Relaxed structures: YZnGe

The amount of In in YZnGe was varied, by putting it in place of one Zn atom in cells of 48 and 12 atoms. In each cell the atoms and the lattice relaxed.

YZnGe (P63/mmc), relaxed in r2SCAN (our DFT code):
{"group": "P6_3/mmc", "cell": {"a": 4.188, "c": 15.909}, "sites": [["Ge", "4f", "1/3", "2/3", 0.6145], ["Y", "2a", 0, 0, 0], ["Y", "2b", 0, 0, 0.25], ["Zn", "4f", "1/3", "2/3", 0.1465]]}

YZnGe (P63/mmc), relaxed in PBEsol (our DFT code):
{"group": "P6_3/mmc", "cell": {"a": 4.173, "c": 15.523}, "sites": [["Ge", "4f", "1/3", "2/3", 0.6147], ["Y", "2a", 0, 0, 0], ["Y", "2b", 0, 0, 0.25], ["Zn", "4f", "1/3", "2/3", 0.1457]]}

YZnGe (P63/mmc), relaxed in AM05 (Quantum ESPRESSO):
{"group": "P6_3/mmc", "cell": {"a": 4.17, "c": 15.485}, "sites": [["Ge", "4f", "1/3", "2/3", 0.6152], ["Y", "2a", 0, 0, 0], ["Y", "2b", 0, 0, 0.25], ["Zn", "4f", "1/3", "2/3", 0.1446]]}

YZnGe (P63/mmc), relaxed in HSE06 (our DFT code):
{"group": "P6_3/mmc", "cell": {"a": 4.217, "c": 15.8}, "sites": [["Ge", "4f", "1/3", "2/3", 0.6142], ["Y", "2a", 0, 0, 0], ["Y", "2b", 0, 0, 0.25], ["Zn", "4f", "1/3", "2/3", 0.1472]]}

In substituting for Zn in YZnGe (P63/mmc), 6.25% In, relaxed in r2SCAN (our DFT code):
{"group": "P3m1", "cell": {"a": 8.404, "c": 15.957}, "sites": [["Ge", "1a", 0, 0, 0.6148], ["Ge", "1a", 0, 0, 0.8847], ["Ge", "1c", "2/3", "1/3", 0.1153], ["Ge", "1c", "2/3", "1/3", 0.3862], ["Ge", "3d", 0, 0.5, 0.6145], ["Ge", "3d", 0.1661, 0.3322, 0.386], ["Ge", "3d", 0.1744, 0.3489, 0.11], ["Ge", "3d", 0.5004, 0.0008, 0.8832], ["In", "1a", 0, 0, 0.1473], ["Y", "1b", "1/3", "2/3", 0.2506], ["Y", "1b", "1/3", "2/3", 0.5013], ["Y", "1b", "1/3", "2/3", 0.7493], ["Y", "1b", "1/3", "2/3", 0.9942], ["Y", "3d", 0.3323, 0.1661, 0.5016], ["Y", "3d", 0.3337, 0.1669, 0.7491], ["Y", "3d", 0.3358, 0.1679, 0.9979], ["Y", "3d", 0.346, 0.173, 0.254], ["Zn", "1a", 0, 0, 0.3553], ["Zn", "1c", "2/3", "1/3", 0.646], ["Zn", "1c", "2/3", "1/3", 0.8529], ["Zn", "3d", 0.003, 0.5015, 0.3587], ["Zn", "3d", 0.1663, 0.3326, 0.8523], ["Zn", "3d", 0.1667, 0.3334, 0.6466], ["Zn", "3d", 0.501, 0.0019, 0.1468]]}

In substituting for Zn in YZnGe (P63/mmc), 6.25% In, relaxed in PBEsol (our DFT code):
{"group": "P3m1", "cell": {"a": 8.379, "c": 15.551}, "sites": [["Ge", "1a", 0, 0, 0.6151], ["Ge", "1a", 0, 0, 0.8846], ["Ge", "1c", "2/3", "1/3", 0.1151], ["Ge", "1c", "2/3", "1/3", 0.3864], ["Ge", "3d", 0.1662, 0.3323, 0.3859], ["Ge", "3d", 0.1746, 0.3493, 0.1101], ["Ge", "3d", 0.5, 0, 0.6146], ["Ge", "3d", 0.5004, 0.0008, 0.883], ["In", "1a", 0, 0, 0.1464], ["Y", "1b", "1/3", "2/3", 0.2507], ["Y", "1b", "1/3", "2/3", 0.5012], ["Y", "1b", "1/3", "2/3", 0.7492], ["Y", "1b", "1/3", "2/3", 0.9942], ["Y", "3d", 0.3322, 0.1661, 0.5015], ["Y", "3d", 0.3333, 0.1666, 0.7491], ["Y", "3d", 0.3361, 0.1681, 0.998], ["Y", "3d", 0.3449, 0.1725, 0.2539], ["Zn", "1a", 0, 0, 0.3557], ["Zn", "1c", "2/3", "1/3", 0.6458], ["Zn", "1c", "2/3", "1/3", 0.8528], ["Zn", "3d", 0.0025, 0.5013, 0.3591], ["Zn", "3d", 0.1664, 0.3327, 0.8528], ["Zn", "3d", 0.1667, 0.3334, 0.646], ["Zn", "3d", 0.5012, 0.0023, 0.1468]]}

In substituting for Zn in YZnGe (P63/mmc), 6.25% In, relaxed in HSE06 (our DFT code):
{"group": "P3m1", "cell": {"a": 8.466, "c": 15.825}, "sites": [["Ge", "1a", 0, 0, 0.6146], ["Ge", "1a", 0, 0, 0.885], ["Ge", "1c", "2/3", "1/3", 0.1152], ["Ge", "1c", "2/3", "1/3", 0.3863], ["Ge", "3d", 0.1661, 0.3323, 0.386], ["Ge", "3d", 0.1738, 0.3475, 0.11], ["Ge", "3d", 0.5, 0, 0.6142], ["Ge", "3d", 0.5004, 0.0008, 0.8835], ["In", "1a", 0, 0, 0.1477], ["Y", "1b", "1/3", "2/3", 0.2505], ["Y", "1b", "1/3", "2/3", 0.5012], ["Y", "1b", "1/3", "2/3", 0.7494], ["Y", "1b", "1/3", "2/3", 0.9946], ["Y", "3d", 0.3322, 0.1661, 0.5016], ["Y", "3d", 0.3335, 0.1667, 0.7491], ["Y", "3d", 0.3358, 0.1679, 0.998], ["Y", "3d", 0.3453, 0.1726, 0.2539], ["Zn", "1a", 0, 0, 0.3551], ["Zn", "1c", "2/3", "1/3", 0.6469], ["Zn", "1c", "2/3", "1/3", 0.8518], ["Zn", "3d", 0.0028, 0.5014, 0.3578], ["Zn", "3d", 0.1663, 0.3327, 0.8518], ["Zn", "3d", 0.1667, 0.3334, 0.6472], ["Zn", "3d", 0.5009, 0.0019, 0.1473]]}

In substituting for Zn in YZnGe (P63/mmc), 25% In, relaxed in r2SCAN (our DFT code):
12
Lattice="4.198 0 0 -2.099 3.6355 0 0 0 16.6649" pbc="T T T"
Ge 2.099 1.212 1.436
In 0 2.424 2.48
Y 0 0 4.474
Ge 2.099 1.212 6.428
Zn 0 2.424 6.449
Y 0 0 8.468
Ge 0 2.424 10.292
Zn 2.099 1.212 10.716
Y 0 0 12.441
Zn 2.099 1.212 14.136
Ge 0 2.424 14.576
Y 0 0 16.426

In substituting for Zn in YZnGe (P63/mmc), 25% In, relaxed in PBEsol (our DFT code):
12
Lattice="4.206 0 0 -2.103 3.6425 0 0 0 16.0022" pbc="T T T"
Ge 2.103 1.214 1.413
In 0 2.428 2.404
Y 0 0 4.289
Ge 2.103 1.214 6.161
Zn 0 2.428 6.187
Y 0 0 8.116
Ge 0 2.428 9.863
Zn 2.103 1.214 10.291
Y 0 0 11.936
Zn 2.103 1.214 13.575
Ge 0 2.428 13.995
Y 0 0 15.784

In substituting for Zn in YZnGe (P63/mmc), 25% In, relaxed in AM05 (Quantum ESPRESSO):
12
Lattice="4.1993 0 0 -2.0997 3.6367 0 0 0 16.0227" pbc="T T T"
Ge 2.1 1.212 1.412
In 0 2.424 2.396
Y 0 0 4.292
Ge 2.1 1.212 6.175
Zn 0 2.424 6.186
Y 0 0 8.128
Ge 0 2.424 9.89
Zn 2.1 1.212 10.29
Y 0 0 11.955
Zn 2.1 1.212 13.615
Ge 0 2.424 14.006
Y 0 0 15.803

In substituting for Zn in YZnGe (P63/mmc), 25% In, relaxed in HSE06 (our DFT code):
12
Lattice="4.2485 0 0 -2.1242 3.6793 0 0 0 16.2591" pbc="T T T"
Ge 2.124 1.226 1.46
In 0 2.453 2.432
Y 0 0 4.356
Ge 2.124 1.226 6.256
Zn 0 2.453 6.28
Y 0 0 8.25
Ge 0 2.453 10.004
Zn 2.124 1.226 10.471
Y 0 0 12.129
Zn 2.124 1.226 13.775
Ge 0 2.453 14.232
Y 0 0 16.04
